Relaxed structures: MgHf4Zn

Films of MgHf4Zn were cut with (110) or (101) faces. Each has the bulk's composition, and bare surfaces. Indices refer to the conventional cell of the ordered crystal (P4/mmm). The in-plane lattice was held at the bulk's, and all atoms relaxed.

MgHf4Zn (P4/mmm), relaxed in PBEsol:
{"group": "P4/mmm", "cell": {"a": 3.136, "c": 12.52}, "sites": [["Hf", "2g", 0, 0, 0.356], ["Hf", "2h", 0.5, 0.5, 0.1898], ["Mg", "1a", 0, 0, 0], ["Zn", "1d", 0.5, 0.5, 0.5]]}

MgHf4Zn (P4/mmm), relaxed in r2SCAN+rVV10:
{"group": "P4/mmm", "cell": {"a": 3.168, "c": 12.422}, "sites": [["Hf", "2g", 0, 0, 0.3563], ["Hf", "2h", 0.5, 0.5, 0.1886], ["Mg", "1a", 0, 0, 0], ["Zn", "1d", 0.5, 0.5, 0.5]]}

The (110) surface of MgHf4Zn (P4/mmm), 8.9 Å film, relaxed in r2SCAN:
24
Lattice="12.4688 0 0 0 4.4971 0 0 0 19.658" pbc="T T F"
Zn 6.234 0 6.156
Hf 4.559 2.249 6.475
Hf 7.91 2.249 6.475
Hf 2.336 0 6.694
Hf 10.133 0 6.694
Mg 0 2.249 6.693
Hf 4.564 0 8.626
Hf 7.905 0 8.626
Mg 0 0 8.737
Hf 2.513 2.249 8.707
Hf 9.956 2.249 8.707
Zn 6.234 2.249 8.772
Zn 6.234 0 10.886
Mg 0 2.249 10.921
Hf 2.513 0 10.951
Hf 9.956 0 10.951
Hf 4.564 2.249 11.032
Hf 7.905 2.249 11.032
Mg 0 0 12.965
Hf 2.336 2.249 12.964
Hf 10.133 2.249 12.964
Hf 4.559 0 13.183
Hf 7.91 0 13.183
Zn 6.234 2.249 13.502

The (110) surface of MgHf4Zn (P4/mmm), 8.9 Å film, relaxed in PBEsol:
24
Lattice="12.5202 0 0 0 4.4343 0 0 0 19.658" pbc="T T F"
Zn 6.26 0 6.257
Hf 4.548 2.217 6.527
Hf 7.972 2.217 6.527
Hf 2.364 0 6.715
Hf 10.156 0 6.715
Mg 0 2.217 6.68
Hf 4.57 0 8.647
Hf 7.95 0 8.647
Mg 0 0 8.736
Hf 2.506 2.217 8.713
Hf 10.014 2.217 8.713
Zn 6.26 2.217 8.778
Hf 2.506 0 10.945
Zn 6.26 0 10.88
Hf 10.014 0 10.945
Mg 0 2.217 10.922
Hf 4.57 2.217 11.011
Hf 7.95 2.217 11.011
Hf 2.364 2.217 12.943
Hf 10.156 2.217 12.943
Mg 0 0 12.978
Hf 4.548 0 13.131
Hf 7.972 0 13.131
Zn 6.26 2.217 13.401

The (101) surface of MgHf4Zn (P4/mmm), 12.2 Å film, relaxed in r2SCAN:
24
Lattice="12.8679 0 0 0 3.1799 0 0 0 24.2992" pbc="T T F"
Hf 7.999 0 6.627
Hf 2.145 1.59 6.73
Zn 5.598 1.59 7.231
Mg 12.098 0 7.394
Hf 3.68 0 8.643
Hf 9.498 1.59 8.606
Hf 7.034 0 9.481
Hf 1.177 1.59 9.567
Mg 11.39 0 10.611
Zn 4.914 1.59 10.743
Hf 8.687 1.59 11.553
Hf 2.716 0 11.673
Hf 6.337 0 12.626
Hf 0.366 1.59 12.746
Zn 4.139 1.59 13.556
Mg 10.53 0 13.688
Hf 7.876 1.59 14.732
Hf 2.019 0 14.818
Hf 5.373 0 15.657
Hf 12.422 1.59 15.693
Mg 9.822 0 16.905
Zn 3.454 1.59 17.068
Hf 6.908 1.59 17.569
Hf 1.054 0 17.672

The (101) surface of MgHf4Zn (P4/mmm), 12.2 Å film, relaxed in PBEsol:
24
Lattice="12.9069 0 0 0 3.1356 0 0 0 24.2992" pbc="T T F"
Hf 7.981 0 6.69
Hf 2.136 1.568 6.809
Zn 5.57 1.568 7.263
Mg 12.122 0 7.477
Hf 3.678 0 8.693
Hf 9.484 1.568 8.65
Hf 7.017 0 9.498
Hf 1.174 1.568 9.613
Mg 11.411 0 10.635
Zn 4.917 1.568 10.765
Hf 8.686 1.568 11.546
Hf 2.722 0 11.685
Hf 6.358 0 12.614
Hf 0.395 1.568 12.753
Zn 4.163 1.568 13.535
Mg 10.576 0 13.664
Hf 7.906 1.568 14.686
Hf 2.063 0 14.801
Hf 5.402 0 15.606
Hf 12.503 1.568 15.649
Mg 9.865 0 16.822
Zn 3.511 1.568 17.036
Hf 6.944 1.568 17.49
Hf 1.1 0 17.609

The (101) surface of MgHf4Zn (P4/mmm), 12.2 Å film, relaxed in r2SCAN+rVV10:
24
Lattice="12.8199 0 0 0 3.1679 0 0 0 24.2992" pbc="T T F"
Hf 7.964 0 6.637
Hf 2.16 1.584 6.739
Zn 5.566 1.584 7.232
Mg 12.054 0 7.393
Hf 9.463 1.584 8.617
Hf 3.674 0 8.663
Hf 7 0 9.486
Hf 1.169 1.584 9.569
Mg 11.35 0 10.615
Zn 4.898 1.584 10.758
Hf 8.657 1.584 11.551
Hf 2.703 0 11.671
Hf 6.316 0 12.628
Hf 0.362 1.584 12.748
Zn 4.121 1.584 13.541
Mg 10.489 0 13.684
Hf 7.85 1.584 14.73
Hf 2.019 0 14.813
Hf 5.345 0 15.636
Hf 12.376 1.584 15.682
Mg 9.785 0 16.906
Zn 3.453 1.584 17.067
Hf 6.859 1.584 17.56
Hf 1.055 0 17.662
